Trigonal AgIn2Sn from first principles

AgIn2Sn was built from AgCu2Sn (R3m; itself made from Cu3Sn by substitution) by replacing Cu by In.

PBEsol: plane-wave DFT (VASP), gave the structure
SevenNet-l3i5: machine-learned potential, relaxed for itself

Computing times, on virtual CPUs of a shared server
Method | k-points | One run
PBEsol (VASP) | 9×9×9 | 3.3 min on 4 CPUs
SevenNet-l3i5 | n/a | under 1 s on 1 CPU
One run is the wall time to compute the 8-atom cell from scratch, at fixed geometry with those k-points, plus any analysis of its bands, orbitals and charges, which differs between methods.

An atom moved by 1.3 Å as the cell relaxed, so its bonds may not be those that it was built with. The cell's proportions changed by 49% as it relaxed. A machine-learned potential finds that this structure, once disturbed, distorts and gains at least 31 meV per atom. The density of states is a broadened average over interpolated bands, and can be 20% or more from the value at the Fermi level itself.

data_AgIn2Sn
_symmetry_space_group_name_H-M 'R3m'
_symmetry_Int_Tables_number 160
_cell_length_a 4.544
_cell_length_b 4.544
_cell_length_c 33.252
_cell_angle_alpha 90
_cell_angle_beta 90
_cell_angle_gamma 120
loop_
_atom_site_label
_atom_site_fract_x
_atom_site_fract_y
_atom_site_fract_z
In1 0 0 0.8888
In2 0 0 0.748
In3 0 0 0.3706
In4 0 0 0.1281
Ag1 0 0 0.2835
Ag2 0 0 0.5914
Sn1 0 0 0.9847
Sn2 0 0 0.5048

Property | PBEsol | SevenNet-l3i5
Formation energy (eV/atom) | 0.051 | 0.048
Volume per atom (Å³) | 24.77 | 26.43
Density of states at E_F (states/eV per atom) | 0.43 | n/a

It has no band gap in PBEsol, and the states at the Fermi level are mainly In p and Sn p.

At 0 K, SevenNet-l3i5 finds it unstable against strain. In PBEsol it is unstable against its elements.